Relaxed structures: Bi2Sb2Se3Te3

One point defect at a time was put into Bi2Sb2Se3Te3: Te vacancy (6-fold site); Te-on-Bi antisite; Se interstitial. The perfect cell has 30 atoms. Its lattice was held, and the atoms relaxed.

Bi2Sb2Se3Te3 (C2/m), relaxed in r2SCAN+D3(BJ):
{"group": "C2/m", "cell": {"a": 7.297, "b": 4.213, "c": 20.216, "beta": 96.91}, "sites": [["Bi", "4i", 0.202, 0.5, 0.106], ["Sb", "4i", 0.1959, 0, 0.5885], ["Se", "2d", 0, 0.5, 0.5], ["Se", "4i", 0.1061, 0.5, 0.8186], ["Te", "2a", 0, 0, 0], ["Te", "4i", 0.1088, 0, 0.3259]]}

Bi2Sb2Se3Te3 (C2/m), relaxed in rVV10:
{"group": "C2/m", "cell": {"a": 7.469, "b": 4.312, "c": 20.009, "beta": 97.15}, "sites": [["Bi", "4i", 0.2029, 0.5, 0.1086], ["Sb", "4i", 0.1966, 0, 0.5916], ["Se", "2d", 0, 0.5, 0.5], ["Se", "4i", 0.1042, 0.5, 0.8136], ["Te", "2a", 0, 0, 0], ["Te", "4i", 0.1071, 0, 0.3205]]}

A neutral Te vacancy (6-fold site) in Bi2Sb2Se3Te3 (C2/m), 30-atom cell, relaxed in r2SCAN+D3(BJ):
{"group": "C2/m", "cell": {"a": 7.297, "b": 12.639, "c": 20.216, "beta": 96.91}, "sites": [["Bi", "4i", 0.2175, 0.5, 0.1015], ["Bi", "8j", 0.1921, 0.1578, 0.1018], ["Sb", "4i", 0.1965, 0, 0.5887], ["Sb", "8j", 0.1964, 0.3333, 0.5893], ["Se", "2d", 0, 0.5, 0.5], ["Se", "4h", 0, 0.1667, 0.5], ["Se", "4i", 0.094, 0.5, 0.8219], ["Se", "8j", 0.114, 0.1733, 0.8228], ["Te", "4g", 0, 0.3328, 0], ["Te", "4i", 0.1079, 0, 0.3244], ["Te", "8j", 0.1084, 0.3335, 0.3253]]}

A neutral Te vacancy (6-fold site) in Bi2Sb2Se3Te3 (C2/m), 30-atom cell, relaxed in rVV10:
{"group": "C2/m", "cell": {"a": 7.469, "b": 12.937, "c": 20.009, "beta": 97.15}, "sites": [["Bi", "4i", 0.2172, 0.5, 0.1042], ["Bi", "8j", 0.1929, 0.1582, 0.1044], ["Sb", "4i", 0.1972, 0, 0.5915], ["Sb", "8j", 0.1974, 0.3333, 0.5928], ["Se", "2d", 0, 0.5, 0.5], ["Se", "4h", 0, 0.1661, 0.5], ["Se", "4i", 0.094, 0.5, 0.8166], ["Se", "8j", 0.1121, 0.1731, 0.8179], ["Te", "4g", 0, 0.3327, 0], ["Te", "4i", 0.1064, 0, 0.3185], ["Te", "8j", 0.1067, 0.3335, 0.3197]]}

A neutral Te-on-Bi antisite in Bi2Sb2Se3Te3 (C2/m), 30-atom cell, relaxed in r2SCAN+D3(BJ):
30
Lattice="-6.3194 -3.6485 0 6.3194 -3.6485 0 2.1065 1.2162 20.0691" pbc="T T T"
Te -6.19 -3.574 0.029
Bi -4.18 -2.414 2.055
Bi 0.045 -2.407 2.121
Bi 4.257 -2.406 2.121
Se 0.036 -4.832 3.613
Se 2.153 -1.202 3.613
Se -1.97 -1.137 3.629
Te -2.126 -3.655 6.555
Te 2.091 -3.662 6.555
Te -0.016 -0.009 6.558
Sb 4.197 -2.452 8.268
Sb -4.223 -2.438 8.291
Sb -0.025 -2.436 8.268
Se -2.131 -1.231 10.039
Se -0.021 -4.894 10.068
Se 2.071 -1.22 10.068
Sb -2.133 -3.668 11.846
Sb 2.076 -3.661 11.846
Sb -0.017 -0.01 11.824
Te -4.252 -2.455 13.551
Te -0.024 -2.461 13.566
Te 4.176 -2.438 13.566
Se -2.315 -1.337 16.283
Se -0.004 -5.001 16.471
Se 1.986 -1.152 16.471
Bi 2.149 -3.691 17.907
Bi -2.122 -3.59 17.907
Te 0.074 0.043 17.993
Te 0.036 -2.357 19.995
Te 4.296 -2.439 19.995

A neutral Te-on-Bi antisite in Bi2Sb2Se3Te3 (C2/m), 30-atom cell, relaxed in rVV10:
30
Lattice="-6.4683 -3.7345 0 6.4683 -3.7345 0 2.1561 1.2448 19.8535" pbc="T T T"
Te -6.374 -3.68 0.016
Bi -4.3 -2.483 2.088
Bi 0.02 -2.475 2.156
Bi 4.335 -2.48 2.156
Se 0.024 -4.969 3.673
Se -2.067 -1.193 3.703
Se 2.177 -1.229 3.673
Te -2.168 -3.735 6.373
Te 2.149 -3.744 6.373
Te -0.004 -0.002 6.372
Sb -4.314 -2.491 8.139
Sb -0.014 -2.487 8.111
Sb 4.308 -2.503 8.111
Se -2.169 -1.252 9.932
Se -0.013 -5.006 9.958
Se 2.126 -1.242 9.958
Sb -2.171 -3.746 11.777
Sb 2.139 -3.742 11.777
Sb -0.011 -0.006 11.757
Te -4.332 -2.501 13.52
Te -0.015 -2.521 13.526
Te 4.278 -2.487 13.526
Se -2.294 -1.325 16.033
Se -0.006 -5.09 16.191
Se 2.057 -1.195 16.191
Bi 2.191 -3.763 17.662
Bi -2.164 -3.69 17.662
Te 0.054 0.031 17.756
Te 4.375 -2.496 19.779
Te 0.026 -2.433 19.779

A neutral Se interstitial in Bi2Sb2Se3Te3 (C2/m), 30-atom cell, relaxed in r2SCAN+D3(BJ):
31
Lattice="-6.3194 -3.6485 0 6.3194 -3.6485 0 2.1065 1.2162 20.0691" pbc="T T T"
Bi -4.244 -2.572 1.903
Bi -0.055 -2.568 1.933
Bi 4.158 -2.592 1.91
Se -0.011 -5.053 3.37
Se 2.034 -1.363 3.406
Se -2.167 -1.307 3.442
Se -0.548 -3.241 5.945
Te -2.939 -3.878 6.4
Te 2.418 -3.6 6.769
Te 6.364 -3.329 6.754
Sb 0.223 -2.208 8.256
Sb 2.094 -5.874 8.529
Sb 4.26 -2.263 8.519
Se 0.09 -4.664 10.189
Se 4.334 -4.687 10.161
Se 2.164 -1.103 10.227
Sb 2.176 -3.494 11.921
Sb 6.382 -3.492 11.944
Sb -2.035 -3.473 11.972
Te 2.18 -5.955 13.646
Te 0.07 -2.29 13.64
Te 4.278 -2.284 13.633
Se -0.011 -4.942 16.29
Se -2.109 -1.301 16.291
Se 2.095 -1.301 16.289
Bi -2.118 -3.74 17.796
Bi 2.085 -3.746 17.792
Bi -0.017 -0.105 17.803
Te -0.016 -2.544 19.859
Te 4.173 -2.541 19.893
Te 2.079 1.102 19.895

A neutral Se interstitial in Bi2Sb2Se3Te3 (C2/m), 30-atom cell, relaxed in rVV10:
31
Lattice="-6.4683 -3.7345 0 6.4683 -3.7345 0 2.1561 1.2448 19.8535" pbc="T T T"
Bi -4.325 -2.607 1.916
Bi -0.057 -2.612 1.942
Bi 4.265 -2.638 1.934
Se 0.005 -5.158 3.395
Se 2.078 -1.375 3.421
Se -2.206 -1.317 3.496
Se -0.551 -3.356 5.911
Te -3.018 -3.996 6.28
Te 2.457 -3.711 6.574
Te 6.488 -3.45 6.574
Sb 0.225 -2.247 8.238
Sb 2.105 -6.014 8.362
Sb 4.355 -2.36 8.359
Se 4.442 -4.885 10.008
Se 0.039 -4.761 10.047
Se 2.255 -1.117 10.154
Sb -2.102 -3.592 11.876
Sb 2.214 -3.593 11.861
Sb 6.531 -3.609 11.875
Te 2.206 -6.114 13.588
Te 0.08 -2.36 13.584
Te 4.368 -2.382 13.583
Se 0 -5.028 16.032
Se -2.149 -1.302 16.029
Se 2.163 -1.295 16.027
Bi -2.156 -3.794 17.566
Bi 2.147 -3.8 17.56
Bi -0.003 -0.075 17.575
Te -0.006 -2.578 19.64
Te 4.283 -2.571 19.675
Te 2.138 1.158 19.676
